Ca2PI (P-3m1)

Ca2PI was built from Ba2PI (P-3m1) by replacing Ba by Ca.

Method
VASP relaxed the cell in r2SCAN, with PBE PAW potentials (P, Ca_sv, I), a 520 eV cutoff, Gaussian smearing of 0.02 eV. A copy was also relaxed with PBEsol (GPAW).

Computing times, on virtual CPUs of a shared Intel Xeon server
Method | k-points | One run
r2SCAN (VASP) | 8×8×4 | not given
PBEsol (GPAW) | 8×8×4 | 71 s on 2 CPUs
TPSS (Quantum ESPRESSO) | 8×8×4 | not given
TASK (GPAW) | 8×8×4 | 2.1 min on 2 CPUs
HSE06 (VASP) | 5×5×2 | not given
HSE03 (VASP) | 5×5×2 | not given
One run is the wall time to compute the 4-atom cell from scratch, at fixed geometry with those k-points, plus any analysis of its bands, orbitals and charges, which differs between methods.

Spin-orbit coupling is left out of the properties listed below, though the crystal holds I. The formation energy's elemental references include the I2 molecule and orthorhombic P. For the thermal conductivity, force constants were fitted to randomly displaced supercells, with k-meshes of their own, for the phonons' Boltzmann equation with three-phonon, four-phonon and isotope scattering. The crystal is perfect, ordered and at its 0 K volume, and conduction and scattering by electrons are left out. With PBEsol, half of about 90 measured crystals came within a fifth and nine in ten within a factor of 1.7, not counting the softest and most anharmonic, for which no value is given. Heat that tunnels between modes is added, by Wigner's formula. Where vibrations are sensitive to thermal motion, as here, PBEsol has typically come out a sixth too low.

Properties
Band gap (eV): r2SCAN gives 1.68, PBEsol gives 1.25
Formation energy (eV/atom): r2SCAN gives −1.585, PBEsol gives −1.424
Volume per atom (Å³): r2SCAN gives 30.75, PBEsol gives 29.52
Mean lattice thermal conductivity at 300 K (W/(m K)): PBEsol gives 1.13

In r2SCAN the gap is indirect; the valence edge is mainly P p; the conduction edge is mainly Ca d. In VASP, PBEsol gives a mean lattice thermal conductivity at 300 K of 1.28 W/(m K) (while in GPAW it gives 1.13 W/(m K)). TASK in the program GPAW disagrees on the band gap, giving 2.52 eV. The hybrid HSE06 in the program VASP disagrees on the band gap, giving 2.11 eV.

Experiment
A sample of this composition has been made, with a cell that fits R-3m (Hadenfeldt et al., 1988).

Stability
At 0 K, r2SCAN finds a vibration that is very soft or unstable, though PBEsol finds no imaginary vibration at the zone centre.

Structure
The crystal is trigonal (P-3m1). Its primitive cell in JSON:
{"lattice_angstrom": [[4.2341, 0.0, 0.0], [-2.1171, 3.6669, 0.0], [0.0, 0.0, 7.9215]], "species": ["P", "I", "Ca", "Ca"], "fractional": [[0.0, 0.0, 0.0], [0.0, 0.0, 0.5], [0.3333, 0.6667, 0.1851], [0.6667, 0.3333, 0.8149]]}